Crystal record: Rb2SrCr2O8 (R-3m)

Rb2SrCr2O8 was built from K2SrCr2O8 (R-3m) by replacing K by Rb.

Our DFT code relaxed the cell in HSE06, with our DFT code's soft PAW datasets, plane waves to 420 eV, Gaussian smearing of 0.02 eV. That geometry also served for local-orbital LDA+U (SIESTA; U = 3 eV on Cr 3d). A copy was also relaxed with r2SCAN (our DFT code).

Computing times, on virtual CPUs of a shared AMD EPYC server
Method | k-points | One run
HSE06 (our DFT code) | 6×6×6 | 73 s on 6 CPUs
HSE06 (VASP) | 3×3×3 | not given
r2SCAN (our DFT code) | 6×6×6 | 58 s on 1 CPU
LDA+U (SIESTA) | 6×6×6 | not given
revTPSS (VASP) | 6×6×6 | not given
MN12-SX (VASP) | 3×3×3 | not given
One run is the wall time to compute the 13-atom cell from scratch, at fixed geometry with those k-points, plus any analysis of its bands, orbitals and charges, which differs between methods. Semilocal runs correct the energies, forces and stresses of HSE06 (VASP) for a coarse k-mesh, and a single run's time leaves them out.

A machine-learned potential finds that this structure, once disturbed, distorts and gains at least 7 meV per atom. The properties listed below are for a state with no moment on Cr.

{"space_group": "R-3m (No. 166, hexagonal axes)", "abc_angstrom": [5.779, 5.779, 22.006], "angles": [90, 90, 120], "sites": [["O", "6c", 0, 0, 0.3237], ["O", "18h", 0.1787, 0.3573, 0.0872], ["Rb", "6c", 0, 0, 0.1988], ["Cr", "6c", 0, 0, 0.3966], ["Sr", "3a", 0, 0, 0]]}

Method | Band gap (eV) | Formation energy (eV/atom) | Volume per atom (Å³) | Harmonic-mean electron mass (m_e)
HSE06 | 4.51 | −2.013 | 16.32 | 2.577
r2SCAN | 3.21 | −2.339 | 15.94 | 2.956
LDA+U | 3.12 | n/a | n/a | n/a

In HSE06 the gap is indirect; the valence edge is mainly O p.

The measured lattice constant a is 5.7455 Å at 298 K (Morris et al., 1978), while HSE06 gives 5.779 Å. The measured lattice constant c is 21.854 Å at 298 K (Morris et al., 1978), while HSE06 gives 22.006 Å. The measured volume per atom is 16.02 Å³ at 298 K (Morris et al., 1978), while HSE06 gives 16.32 Å³.

At 0 K, PBEsol in our DFT code finds it unstable, with imaginary vibration at the zone centre (down to 61i cm⁻¹).